Relaxed structures: Sc3InN4

One point defect at a time was put into Sc3InN4: Sc vacancy (site 1 of 2); In vacancy; N interstitial. The perfect cell has 32 atoms. Its lattice was held, and the atoms relaxed.

A neutral Sc vacancy (site 1 of 2) in Sc3InN4 (I4/mmm), 32-atom cell, spin-polarized, relaxed in PBE (VASP):
{"group": "I-42m", "cell": {"a": 6.454, "c": 18.329}, "sites": [["In", "8i", 0.245, 0.245, 0.62], ["N", "4e", 0, 0, 0.1254], ["N", "4e", 0, 0, 0.3656], ["N", "8h", 0, 0.5, 0.1245], ["N", "8i", 0.2365, 0.2365, 0.9944], ["N", "8i", 0.2495, 0.2495, 0.7543], ["Sc", "2a", 0, 0, 0], ["Sc", "4c", 0, 0.5, 0], ["Sc", "4d", 0, 0.5, 0.25], ["Sc", "4e", 0, 0, 0.2464], ["Sc", "8i", 0.2425, 0.2425, 0.3768]]}

A neutral In vacancy in Sc3InN4 (I4/mmm), 32-atom cell, spin-polarized, relaxed in PBE (VASP):
{"group": "I4/mmm", "cell": {"a": 6.454, "c": 18.329}, "sites": [["In", "2b", 0, 0, 0.5], ["In", "4d", 0, 0.5, 0.25], ["N", "4e", 0, 0, 0.1329], ["N", "4e", 0, 0, 0.3691], ["N", "8f", 0.25, 0.25, 0.25], ["N", "8g", 0, 0.5, 0.1197], ["N", "8h", 0.2423, 0.2423, 0.5], ["Sc", "4c", 0, 0.5, 0], ["Sc", "4e", 0, 0, 0.2518], ["Sc", "16m", 0.2456, 0.2456, 0.1224]]}

A neutral N interstitial in Sc3InN4 (I4/mmm), 32-atom cell, spin-polarized, relaxed in PBE (VASP):
33
Lattice="4.5639 4.5639 0 -4.5639 4.5639 0 4.5639 0 9.1645" pbc="T T T"
N -0.076 6.846 0.031
Sc 2.273 6.846 0.097
N 2.252 2.282 2.108
Sc 0 2.282 2.224
Sc -2.278 4.56 2.226
Sc 2.285 4.568 2.226
Sc 0.005 6.846 2.228
N 2.286 6.846 2.177
N -0.004 4.553 2.312
N 4.56 4.575 2.312
In 2.279 2.282 4.283
N 0.001 2.282 4.525
Sc 4.569 4.546 4.523
N -2.28 4.568 4.502
Sc 0.005 4.582 4.523
N 2.284 4.559 4.502
N 0.061 6.846 4.46
In 2.291 6.846 4.48
N 2.747 2.282 6.378
N 0.018 4.559 6.714
N 4.581 4.568 6.714
Sc 4.765 2.282 6.789
Sc 2.273 4.443 6.82
Sc 6.837 4.685 6.82
Sc 4.364 6.846 6.763
N 2.286 6.846 6.91
N 1.785 2.282 7.265
N 4.533 2.282 9.08
In 0.011 4.556 9.081
N 2.292 4.558 9.136
In 4.575 4.572 9.081
N 6.855 4.57 9.136
Sc 2.304 6.846 9.117
